Relaxed structures: Ag

Films of Ag with (11-20) faces were cut to different thicknesses. Each has the bulk's composition, and bare surfaces. The in-plane lattice was held at the bulk's, and all atoms relaxed.

The (11-20) surface of Ag (R-3m), 4.3 Å film, relaxed in PBEsol (VASP):
9
Lattice="7.2863 0.0001 0 -1.115 4.8093 0 0 0 15.85" pbc="T T F"
Ag 2.104 1.381 6.557
Ag -0.558 2.405 6.553
Ag 4.068 3.428 6.557
Ag 0 0 7.925
Ag 4.615 1.032 7.925
Ag 1.556 3.777 7.925
Ag 2.104 1.381 9.293
Ag -0.558 2.405 9.297
Ag 4.068 3.428 9.293

The (11-20) surface of Ag (R-3m), 5.7 Å film, relaxed in PBEsol (VASP):
12
Lattice="7.2863 0.0001 0 -1.115 4.8093 0 0 0 17.2751" pbc="T T F"
Ag 2.106 1.367 6.602
Ag -0.558 2.405 6.596
Ag 4.066 3.442 6.602
Ag 0 0 7.854
Ag 4.612 1.053 7.857
Ag 1.56 3.756 7.857
Ag 2.117 1.352 9.418
Ag -0.558 2.405 9.421
Ag 4.054 3.457 9.418
Ag 0 0 10.679
Ag 4.623 1.038 10.674
Ag 1.548 3.772 10.674

The (11-20) surface of Ag (R-3m), 7.1 Å film, relaxed in PBEsol (VASP):
15
Lattice="7.2863 0.0001 0 -1.115 4.8093 0 0 0 18.7001" pbc="T T F"
Ag 2.107 1.362 6.568
Ag -0.558 2.405 6.56
Ag 4.065 3.447 6.568
Ag 0 0 7.877
Ag 4.612 1.06 7.88
Ag 1.559 3.749 7.88
Ag 2.125 1.313 9.35
Ag -0.558 2.405 9.35
Ag 4.047 3.496 9.35
Ag 0 0 10.823
Ag 4.612 1.06 10.82
Ag 1.559 3.749 10.82
Ag 2.107 1.362 12.132
Ag -0.558 2.405 12.14
Ag 4.065 3.447 12.132

The (11-20) surface of Ag (R-3m), 8.6 Å film, relaxed in PBEsol (VASP):
18
Lattice="7.2863 0.0001 0 -1.115 4.8093 0 0 0 20.1251" pbc="T T F"
Ag 2.103 1.378 6.592
Ag -0.558 2.405 6.578
Ag 4.068 3.432 6.592
Ag 0 0 7.872
Ag 4.614 1.046 7.875
Ag 1.558 3.764 7.875
Ag 2.12 1.319 9.373
Ag -0.558 2.405 9.366
Ag 4.051 3.49 9.373
Ag 0 0 10.759
Ag 4.609 1.085 10.753
Ag 1.562 3.724 10.753
Ag 2.115 1.359 12.25
Ag -0.558 2.405 12.253
Ag 4.056 3.45 12.25
Ag 0 0 13.547
Ag 4.626 1.027 13.533
Ag 1.545 3.782 13.533
